Relaxed structures: Fe3C

In Fe3C, every Fe atom was replaced by Mn or Ni. Each began in the structure of Fe3C, and the atoms and the lattice relaxed within its symmetry.

Fe3C (Pnma), spin-polarized, relaxed in LDA (Quantum ESPRESSO) (doubtful):
{"group": "Pnma", "cell": {"a": 4.857, "b": 6.574, "c": 4.327}, "sites": [["C", "4c", 0.1189, 0.75, 0.5655], ["Fe", "4c", 0.0354, 0.25, 0.84], ["Fe", "8d", 0.1812, 0.0673, 0.3331]]}

Mn3C (Pnma), relaxed in LDA (Quantum ESPRESSO) (doubtful):
{"group": "Pnma", "cell": {"a": 4.843, "b": 6.535, "c": 4.361}, "sites": [["C", "4c", 0.1224, 0.75, 0.5645], ["Mn", "4c", 0.0302, 0.25, 0.8418], ["Mn", "8d", 0.1865, 0.0649, 0.3445]]}

Ni3C (Pnma), relaxed in LDA (Quantum ESPRESSO) (doubtful):
{"group": "Pnma", "cell": {"a": 4.84, "b": 6.596, "c": 4.367}, "sites": [["C", "4c", 0.1187, 0.75, 0.5532], ["Ni", "4c", 0.0397, 0.25, 0.8402], ["Ni", "8d", 0.1743, 0.0713, 0.3236]]}
